Relaxed structures: CaFeNiAs2

The outermost plane of As on both faces of a (100) film of CaFeNiAs2 was replaced by P, Sb or Bi. The film has 20 atoms in its cell. They relaxed, at the in-plane lattice that an earlier step gave it.

A (100) film of CaFeNiAs2, about 8 Å thick, spin-polarized, not the ground state, relaxed in PBEsol:
20
Lattice="10.1981 0 0 0 3.9725 0 0 0 18.959" pbc="T T F"
As 1.784 1.986 6.099
As 8.403 1.986 6.312
Ca 5.155 1.986 6.527
Fe 2.71 0 6.652
Ni 7.508 0 6.832
Ca 0.016 0 8.004
Ni 2.609 1.986 8.344
Fe 7.534 1.986 8.501
As 3.8 0 8.615
As 6.37 0 8.755
As 1.271 1.986 10.204
As 8.9 1.986 10.344
Fe 2.435 0 10.458
Ni 7.708 0 10.615
Ca 5.115 1.986 10.955
Ni 2.409 1.986 12.127
Fe 7.81 1.986 12.307
Ca 0.056 0 12.432
As 3.304 0 12.647
As 6.883 0 12.86

A (100) film of CaFeNiAs2, about 8 Å thick, spin-polarized, not the ground state, relaxed in r2SCAN (doubtful):
20
Lattice="10.1981 0 0 0 3.9725 0 0 0 18.959" pbc="T T F"
As 1.668 1.986 6.008
As 8.338 1.986 6.169
Ca 5.195 1.986 6.52
Fe 2.673 0 6.587
Ni 7.51 0 6.815
Ca 0.015 0 7.99
Ni 2.64 1.986 8.22
Fe 7.583 1.986 8.433
As 3.877 0 8.589
As 6.392 0 8.791
As 1.293 1.986 10.168
As 8.976 1.986 10.37
Fe 2.484 0 10.526
Ni 7.739 0 10.739
Ca 5.114 1.986 10.969
Ni 2.411 1.986 12.144
Ca 0.096 0 12.439
Fe 7.772 1.986 12.372
As 3.239 0 12.789
As 6.767 0 12.951

A (100) film of CaFeNiAs2, about 8 Å thick, with P for the outermost As, spin-polarized, relaxed in PBEsol:
20
Lattice="10.1981 0 0 0 3.9725 0 0 0 19.7629" pbc="T T F"
P 2.147 1.986 6.604
As 8.372 1.986 6.698
Ca 5.07 1.986 6.911
Fe 2.621 0 7.109
Ni 7.475 0 7.207
Ca 0.024 0 8.349
Ni 2.592 1.986 8.807
Fe 7.498 1.986 8.879
As 3.776 0 9.042
As 6.318 0 9.119
As 1.219 1.986 10.644
As 8.875 1.986 10.721
Fe 2.399 0 10.884
Ni 7.691 0 10.956
Ca 5.123 1.986 11.414
Ni 2.375 1.986 12.556
Fe 7.72 1.986 12.654
Ca 10.169 0 12.852
As 3.273 0 13.065
P 7.246 0 13.158

A (100) film of CaFeNiAs2, about 8 Å thick, with P for the outermost As, spin-polarized, relaxed in r2SCAN (doubtful):
20
Lattice="10.1981 0 0 0 3.9725 0 0 0 19.7629" pbc="T T F"
P 1.846 1.986 6.567
As 8.31 1.986 6.554
Ca 5.165 1.986 6.906
Fe 2.661 0 6.995
Ni 7.472 0 7.184
Ca 0.019 0 8.314
Ni 2.65 1.986 8.677
Fe 7.555 1.986 8.819
As 3.848 0 9.015
As 6.366 0 9.166
As 1.267 1.986 10.597
As 8.947 1.986 10.748
Fe 2.456 0 10.944
Ni 7.749 0 11.086
Ca 5.118 1.986 11.449
Ni 2.373 1.986 12.579
Fe 7.76 1.986 12.768
Ca 0.066 0 12.857
As 3.211 0 13.209
P 6.945 0 13.196

A (100) film of CaFeNiAs2, about 8 Å thick, with Sb for the outermost As, spin-polarized, relaxed in PBEsol:
20
Lattice="10.1981 0 0 0 3.9725 0 0 0 19.7629" pbc="T T F"
Sb 1.297 1.986 6.329
As 8.573 1.986 6.712
Ca 5.241 1.986 6.992
Fe 2.588 0 7.099
Ni 7.673 0 7.222
Ca 10.172 0 8.709
Ni 2.58 1.986 8.651
Fe 7.631 1.986 8.897
As 3.851 0 8.976
As 6.483 0 9.118
As 1.384 1.986 10.645
As 8.95 1.986 10.787
Fe 2.532 0 10.866
Ni 7.679 0 11.112
Ca 5.073 1.986 11.054
Ni 2.574 1.986 12.541
Fe 7.687 1.986 12.664
Ca 0.142 0 12.771
As 3.474 0 13.051
Sb 6.396 0 13.434

A (100) film of CaFeNiAs2, about 8 Å thick, with Sb for the outermost As, spin-polarized, relaxed in r2SCAN (doubtful):
20
Lattice="10.1981 0 0 0 3.9725 0 0 0 19.7629" pbc="T T F"
Sb 1.457 1.986 6.079
As 8.401 1.986 6.59
Ca 5.223 1.986 6.933
Fe 2.67 0 7.013
Ni 7.569 0 7.242
Ca 0.004 0 8.517
Ni 2.595 1.986 8.528
Fe 7.62 1.986 8.848
As 3.922 0 8.985
As 6.432 0 9.21
As 1.333 1.986 10.553
As 9.021 1.986 10.778
Fe 2.521 0 10.914
Ni 7.694 0 11.235
Ca 5.103 1.986 11.246
Ni 2.47 1.986 12.521
Fe 7.769 1.986 12.75
Ca 0.124 0 12.83
As 3.302 0 13.173
Sb 6.556 0 13.684

A (100) film of CaFeNiAs2, about 8 Å thick, with Bi for the outermost As, spin-polarized, relaxed in PBEsol:
20
Lattice="10.1981 0 0 0 3.9725 0 0 0 19.7629" pbc="T T F"
Bi 1.345 1.986 6.103
As 8.481 1.986 6.705
Ca 5.242 1.986 6.981
Fe 2.664 0 7.127
Ni 7.605 0 7.245
Ca 10.165 0 8.637
Ni 2.604 1.986 8.614
Fe 7.605 1.986 8.915
As 3.897 0 9.023
As 6.482 0 9.182
As 1.383 1.986 10.581
As 8.996 1.986 10.74
Fe 2.506 0 10.848
Ni 7.703 0 11.149
Ca 5.066 1.986 11.126
Ni 2.505 1.986 12.517
Fe 7.763 1.986 12.636
Ca 0.143 0 12.782
As 3.382 0 13.057
Bi 6.444 0 13.66

A (100) film of CaFeNiAs2, about 8 Å thick, with Bi for the outermost As, spin-polarized, relaxed in r2SCAN (doubtful):
20
Lattice="10.1981 0 0 0 3.9725 0 0 0 19.7629" pbc="T T F"
Bi 1.427 1.986 5.897
As 8.392 1.986 6.59
Ca 5.229 1.986 6.936
Fe 2.681 0 7.009
Ni 7.569 0 7.248
Ca 0.002 0 8.531
Ni 2.593 1.986 8.509
Fe 7.624 1.986 8.856
As 3.933 0 8.991
As 6.442 0 9.226
As 1.343 1.986 10.537
As 9.032 1.986 10.772
Fe 2.525 0 10.907
Ca 5.101 1.986 11.232
Ni 7.692 0 11.254
Ni 2.47 1.986 12.515
Ca 0.13 0 12.827
Fe 7.78 1.986 12.754
As 3.293 0 13.173
Bi 6.526 0 13.866
